Computed properties of NbMoSe2Te2 (P-6m2)

This crystal was modelled from WMoSe2Te2 (P-6m2; itself made from WTe2 by substitution) by replacing W by Nb.

We optimised the atoms and lattice with plane-wave PBE+D3(BJ) in GPAW, keeping the symmetry. For comparison we relaxed it with PBE+rVV10L (VASP).

Computing times, on virtual CPUs of a shared server
Method | k-points | One run
PBE+D3(BJ) (GPAW) | 12×12×3 | 96 s on 2 CPUs
PBE+rVV10L (VASP) | 12×12×3 | not given
SCAN (VASP) | 12×12×3 | not given
One run is the wall time to compute the 6-atom cell from scratch, at fixed geometry with those k-points, plus any analysis of its bands, orbitals and charges, which differs between methods.

The density of states is a broadened average over interpolated bands, and can be 20% or more from the value at the Fermi level itself.

The crystal is hexagonal (P-6m2). Its primitive cell in fractional coordinates:
a, b, c = 3.395, 3.395, 13.405 Å; α, β, γ = 90°, 90°, 120°
Se 0.3333 0.6667 0.8781
Se 0.3333 0.6667 0.1219
Mo 0 0 0
Te 0 0 0.6463
Te 0 0 0.3537
Nb 0.3333 0.6667 0.5

Method | Formation energy (eV/atom) | Volume per atom (Å³) | Density of states at E_F (states/eV per atom)
PBE+D3(BJ) | −0.503 | 22.31 | 0.81
PBE+rVV10L | −0.495 | 23.69 | 0.79

It has no band gap in PBE+D3(BJ), and the states at the Fermi level are mainly Nb d and Te p.